SrCr2Ga2 (F222)

The starting structure is that of SrRh2Ga2 (Fddd), with Rh replaced by Cr.

VASP relaxed the atoms and the lattice in PBE, with PBE PAW potentials (Cr_pv, Ga_d, Sr_sv), a 520 eV cutoff, Gaussian smearing of 0.1 eV and 5×5×2 k-points along the computed cell's own vectors. The spins are collinear and spin–orbit coupling is left out, so no moment has an orbital part. An atom's moment is the part within a sphere round it, so the atoms' moments needn't add up to the cell's. In a test, such moments on V to Ni lay typically 0.2 to 0.4 μB from measured ordered moments. In a test, a search of spin orders like the one below ended with antiparallel spins for three in four known antiferromagnets, and with parallel ones for seven in eight ferromagnets.

Computing times, on virtual CPUs of a shared server
Method | k-points | Work | Runs | Total CPU time
PBE (VASP) | 5×5×2 | 1 cell of 20 atoms, relaxed | 10 | 9.5 h
A total includes any relaxation, mostly from another method's geometry, and further runs for band edges, spin states, other properties or references, whose cells and meshes can differ.

The relaxed crystal lies within 0.1 Å of the higher symmetry Fddd. In a test of crystals so near a higher symmetry, about one in twenty had stopped over 1 meV per atom short of its minimum. The PBE formation energy is against the pure elements, each relaxed by the same method, and has no fitted corrections. In a test on known compounds, such values lay typically 0.05 eV per atom from measured enthalpies, and over 0.18 in one case of ten.

Net spin moment of the 20-atom cell: PBE gives 0.00 μB
Formation energy: PBE gives 0.201 eV/atom
Volume: PBE gives 22.65 Å³ per atom

In PBE the state given has antiparallel spins that cancel, and no gap or one of under 0.1 eV. Its spins started with sizes of 3 μB on Cr. The cell was doubled to hold this order. The crystal was first relaxed from a start with parallel spins, and two other patterns of signs were then tried at that geometry. The lower lay 21 meV per atom of Cr below the first state, so it was relaxed in its turn and is the one given. The first had parallel spins, with a net moment of 25.94 μB for this cell. An order that wasn't tried may lie lower. The relaxation kept the symmetry of the atoms and their starting spins. Any distortions of under 0.02 Å were then averaged out. The crystal started in the space group Fddd and ended in F222. That change may belong to this one state at 0 K, and need not be seen in a sample.

As the formation energy is positive, the crystal is unstable against its elements in this method.

The crystal is orthorhombic (F222). Its 20-atom cell in fractional coordinates:
a, b, c = 6.157, 6.204, 13.659 Å; α, β, γ = 90°, 90°, 119.75°
Cr 0 0 0.8914
Cr 0 0 0.1086
Cr 0 0.5 0.8561
Cr 0 0.5 0.6439
Cr 0.5 0 0.3914
Cr 0.5 0 0.6086
Cr 0.5 0.5 0.3561
Cr 0.5 0.5 0.1439
Ga 0.6946 0.3892 0.5
Ga 0.3054 0.6108 0.5
Ga 0.8024 0.1049 0.75
Ga 0.1976 0.8951 0.75
Ga 0.1946 0.3892 0
Ga 0.8054 0.6108 0
Ga 0.3024 0.1049 0.25
Ga 0.6976 0.8951 0.25
Sr 0 0 0.5
Sr 0 0.5 0.25
Sr 0.5 0 0
Sr 0.5 0.5 0.75

Spin moments in μB, in the same order of atoms:
PBE: 3.12 3.12 3.20 −3.20 −3.12 −3.12 −3.20 3.20 0.11 0.11 0.00 0.00 −0.11 −0.11 0.00 0.00 0.01 0.00 −0.01 0.00